Relaxed structures: CoNi2Cu2

In CoNi2Cu2, every Ni atom was replaced by Ti or Pt. Each began in the structure of CoNi2Cu2, and the atoms and the lattice relaxed within its symmetry.

CoNi2Cu2 (P-3m1), spin-polarized, relaxed in PBEsol (GPAW):
{"group": "P-3m1", "cell": {"a": 2.474, "c": 10.184}, "sites": [["Co", "1a", 0, 0, 0], ["Cu", "2d", "1/3", "2/3", 0.6033], ["Ni", "2d", "1/3", "2/3", 0.1941]]}

CoTi2Cu2 (P-3m1), spin-polarized, unstable to distortion according to a learned potential, relaxed in r2SCAN (VASP) (doubtful):
{"group": "P-3m1", "cell": {"a": 2.777, "c": 10.24}, "sites": [["Co", "1a", 0, 0, 0], ["Cu", "2d", "1/3", "2/3", 0.5965], ["Ti", "2d", "1/3", "2/3", 0.1943]]}

CoPt2Cu2 (P-3m1), spin-polarized, relaxed in r2SCAN (VASP):
{"group": "P-3m1", "cell": {"a": 2.689, "c": 10.595}, "sites": [["Co", "1a", 0, 0, 0], ["Cu", "2d", "1/3", "2/3", 0.5926], ["Pt", "2d", "1/3", "2/3", 0.2002]]}

CoPt2Cu2 (P-3m1), held on the lattice of CoNi2Cu2, spin-polarized, relaxed in PBEsol (GPAW):
{"group": "P-3m1", "cell": {"a": 2.474, "c": 10.184}, "sites": [["Co", "1a", 0, 0, 0], ["Cu", "2d", "1/3", "2/3", 0.5918], ["Pt", "2d", "1/3", "2/3", 0.202]]}

CoPt2Cu2 (P-3m1), held on the lattice of CoNi2Cu2, spin-polarized, relaxed in r2SCAN (VASP):
{"group": "P-3m1", "cell": {"a": 2.479, "c": 10.26}, "sites": [["Co", "1a", 0, 0, 0], ["Cu", "2d", "1/3", "2/3", 0.5912], ["Pt", "2d", "1/3", "2/3", 0.2023]]}
